Relaxed structures: LiZnCl3

Sheets with different numbers of (001) layers were taken from layered LiZnCl3, stacked as in the bulk. Indices refer to the conventional cell of the ordered crystal (C2/m). Each sheet stands free in vacuum, and its atoms and in-plane lattice relaxed.

LiZnCl3 (C2/m), relaxed in HSE06+D3 (VASP):
{"group": "C2/m", "cell": {"a": 12.613, "b": 3.653, "c": 10.059, "beta": 93.4}, "sites": [["Cl", "4i", 0.0997, 0.5, 0.2534], ["Cl", "4i", 0.1342, 0, 0.9096], ["Cl", "4i", 0.154, 0.5, 0.5869], ["Li", "4i", 0.1535, 0, 0.4002], ["Zn", "4i", 0.0782, 0.5, 0.7902]]}

LiZnCl3 (C2/m), relaxed in r2SCAN+D4 (our DFT code):
{"group": "C2/m", "cell": {"a": 12.511, "b": 3.633, "c": 9.929, "beta": 93.59}, "sites": [["Cl", "4i", 0.1005, 0.5, 0.2481], ["Cl", "4i", 0.1355, 0, 0.9147], ["Cl", "4i", 0.1529, 0.5, 0.5886], ["Li", "4i", 0.1523, 0, 0.4002], ["Zn", "4i", 0.0782, 0.5, 0.7946]]}

LiZnCl3 (C2/m), relaxed in vdW-DF-cx (SIESTA):
{"group": "C2/m", "cell": {"a": 12.444, "b": 3.661, "c": 9.992, "beta": 92.58}, "sites": [["Cl", "4i", 0.109, 0.5, 0.2417], ["Cl", "4i", 0.1349, 0, 0.918], ["Cl", "4i", 0.1481, 0.5, 0.585], ["Li", "4i", 0.1498, 0, 0.4013], ["Zn", "4i", 0.0731, 0.5, 0.797]]}

A sheet of LiZnCl3 (C2/m), 1 layer, relaxed in HSE06+D3 (VASP):
10
Lattice="3.6459 0 0 -1.823 6.2668 0 0 0 21.312" pbc="T T F"
Cl 0 1.754 6.516
Zn 1.823 1.119 7.726
Cl 0 5.169 8.17
Li 1.823 4.601 9.66
Cl 1.823 2.178 9.78
Cl 0 4.709 11.532
Li 0 2.286 11.652
Cl 1.823 1.719 13.142
Zn 0 5.768 13.586
Cl 1.823 5.133 14.796

A sheet of LiZnCl3 (C2/m), 1 layer, relaxed in rVV10 (our DFT code):
10
Lattice="3.6484 0 0 -1.8242 6.2155 0 0 0 21.312" pbc="T T F"
Cl 0 1.759 6.49
Zn 1.824 1.08 7.71
Cl 0 5.051 8.114
Li 1.824 4.549 9.642
Cl 1.824 2.12 9.805
Cl 0 4.711 11.507
Li 0 2.282 11.67
Cl 1.824 1.78 13.198
Zn 0 5.751 13.602
Cl 1.824 5.072 14.822

A sheet of LiZnCl3 (C2/m), 1 layer, relaxed in r2SCAN+D3(BJ) (our DFT code):
10
Lattice="3.6163 0 0 -1.8081 6.1948 0 0 0 21.312" pbc="T T F"
Cl 0 1.731 6.531
Zn 1.808 1.086 7.733
Cl 0 5.072 8.148
Li 1.808 4.554 9.673
Cl 1.808 2.126 9.785
Cl 0 4.682 11.527
Li 0 2.254 11.64
Cl 1.808 1.737 13.164
Zn 0 5.723 13.579
Cl 1.808 5.077 14.781

A sheet of LiZnCl3 (C2/m), 1 layer, relaxed in r2SCAN+D4 (our DFT code):
10
Lattice="3.6265 0 0 -1.8132 6.2447 0 0 0 21.312" pbc="T T F"
Cl 0 1.747 6.535
Zn 1.813 1.103 7.733
Cl 0 5.138 8.152
Li 1.813 4.59 9.665
Cl 1.813 2.16 9.779
Cl 0 4.703 11.533
Li 0 2.273 11.647
Cl 1.813 1.725 13.16
Zn 0 5.76 13.579
Cl 1.813 5.117 14.777

A sheet of LiZnCl3 (C2/m), 1 layer, relaxed in vdW-DF-cx (SIESTA):
10
Lattice="3.6481 0 0 -1.8241 6.2071 0 0 0 21.312" pbc="T T F"
Cl 0 1.797 6.465
Zn 1.824 1.093 7.688
Cl 0 5.049 8.063
Li 1.824 4.616 9.664
Cl 1.824 2.106 9.809
Cl 0 4.716 11.503
Li 0 2.206 11.648
Cl 1.824 1.772 13.249
Zn 0 5.729 13.624
Cl 1.824 5.025 14.847

A sheet of LiZnCl3 (C2/m), 2 layers, relaxed in HSE06+D3 (VASP):
20
Lattice="3.6415 0 0 -1.8208 6.2512 0 0 0 31.1764" pbc="T T F"
Cl 0 1.759 6.413
Zn 1.821 1.123 7.624
Cl 0 5.157 8.062
Li 1.821 4.597 9.556
Cl 1.821 2.176 9.68
Cl 0 4.714 11.423
Li 0 2.295 11.55
Cl 1.821 1.737 13.038
Zn 0 5.771 13.475
Cl 1.821 5.135 14.678
Cl 0 2.354 16.498
Zn 1.821 1.719 17.702
Cl 0 5.753 18.138
Li 1.821 5.195 19.626
Cl 1.821 2.775 19.754
Cl 0 5.313 21.497
Li 0 2.892 21.62
Cl 1.821 2.333 23.114
Zn 1.821 0.115 23.552
Cl 1.821 5.73 24.764

A sheet of LiZnCl3 (C2/m), 2 layers, relaxed in rVV10 (our DFT code):
20
Lattice="3.6529 0 0 -1.8265 6.2189 0 0 0 31.1764" pbc="T T F"
Cl 0 1.766 6.485
Zn 1.826 1.087 7.703
Cl 0 5.063 8.109
Li 1.826 4.56 9.635
Cl 1.826 2.13 9.797
Cl 0 4.718 11.5
Li 0 2.289 11.659
Cl 1.826 1.787 13.182
Zn 0 5.761 13.592
Cl 1.826 5.086 14.807
Cl 0 2.365 16.369
Zn 1.826 1.689 17.584
Cl 0 5.664 17.995
Li 1.826 5.161 19.518
Cl 1.826 2.732 19.677
Cl 0 5.321 21.38
Li 0 2.891 21.541
Cl 1.826 2.388 23.068
Zn 1.826 0.144 23.474
Cl 1.826 5.685 24.692

A sheet of LiZnCl3 (C2/m), 2 layers, relaxed in r2SCAN+D3(BJ) (our DFT code):
20
Lattice="3.619 0 0 -1.8095 6.1977 0 0 0 31.1764" pbc="T T F"
Cl 0 1.74 6.525
Zn 1.81 1.095 7.725
Cl 0 5.083 8.14
Li 1.81 4.564 9.664
Cl 1.81 2.135 9.777
Cl 0 4.689 11.516
Li 0 2.263 11.631
Cl 1.81 1.741 13.15
Zn 0 5.731 13.568
Cl 1.81 5.081 14.759
Cl 0 2.344 16.418
Zn 1.81 1.694 17.608
Cl 0 5.684 18.026
Li 1.81 5.163 19.545
Cl 1.81 2.736 19.66
Cl 0 5.29 21.4
Li 0 2.861 21.513
Cl 1.81 2.342 23.037
Zn 1.81 0.133 23.452
Cl 1.81 5.685 24.652

A sheet of LiZnCl3 (C2/m), 2 layers, relaxed in r2SCAN+D4 (our DFT code):
20
Lattice="3.6266 0 0 -1.8133 6.2381 0 0 0 31.1764" pbc="T T F"
Cl 0 1.754 6.478
Zn 1.813 1.112 7.676
Cl 0 5.141 8.096
Li 1.813 4.597 9.61
Cl 1.813 2.166 9.722
Cl 0 4.709 11.483
Li 0 2.279 11.592
Cl 1.813 1.733 13.107
Zn 0 5.762 13.53
Cl 1.813 5.117 14.724
Cl 0 2.356 16.453
Zn 1.813 1.712 17.646
Cl 0 5.741 18.069
Li 1.813 5.195 19.584
Cl 1.813 2.765 19.694
Cl 0 5.307 21.454
Li 0 2.877 21.566
Cl 1.813 2.333 23.08
Zn 1.813 0.124 23.5
Cl 1.813 5.72 24.698

A sheet of LiZnCl3 (C2/m), 2 layers, relaxed in vdW-DF-cx (SIESTA):
20
Lattice="3.6558 0 0 -1.8279 6.21 0 0 0 31.1764" pbc="T T F"
Cl 0 1.819 6.404
Zn 1.828 1.119 7.626
Cl 0 5.08 8.009
Li 1.828 4.657 9.609
Cl 1.828 2.146 9.743
Cl 0 4.765 11.446
Li 0 2.255 11.578
Cl 1.828 1.831 13.172
Zn 0 5.791 13.563
Cl 1.828 5.091 14.779
Cl 0 2.349 16.398
Zn 1.828 1.648 17.613
Cl 0 5.609 18.004
Li 1.828 5.185 19.598
Cl 1.828 2.675 19.73
Cl 0 5.294 21.433
Li 0 2.783 21.568
Cl 1.828 2.36 23.167
Zn 1.828 0.111 23.55
Cl 1.828 5.621 24.772
